Relaxed structures: Sn2S3Se

The S and Se atoms of Sn2S3Se were arranged in different patterns on the sites that they share. All patterns used one cell of 12 atoms with 8 of these sites, and the atoms and the lattice relaxed.

Sn2S3Se (P21/m), relaxed in PBE+D3(BJ) (GPAW):
{"group": "P2_1/m", "cell": {"a": 6.414, "b": 3.708, "c": 11.703, "beta": 90.05}, "sites": [["S", "2e", 0.0857, 0.75, 0.6244], ["S", "2e", 0.418, 0.75, 0.8742], ["S", "2e", 0.4188, 0.75, 0.3743], ["Se", "2e", 0.0843, 0.75, 0.1387], ["Sn", "2e", 0.2503, 0.25, 0.4984], ["Sn", "2e", 0.2533, 0.25, 0.9989]]}

Sn2S3Se (Cm), P3m1 order, relaxed in PBE+D3(BJ) (GPAW):
{"group": "Cm", "cell": {"a": 6.419, "b": 3.707, "c": 11.682, "beta": 90.0}, "sites": [["S", "2a", 0.1663, 0.5, 0.8743], ["S", "2a", 0.1666, 0.5, 0.3629], ["S", "2a", 0.333, 0, 0.1247], ["Se", "2a", 0.3332, 0, 0.6279], ["Sn", "2a", 0.4996, 0.5, 0.9999], ["Sn", "2a", 0.4999, 0.5, 0.4889]]}
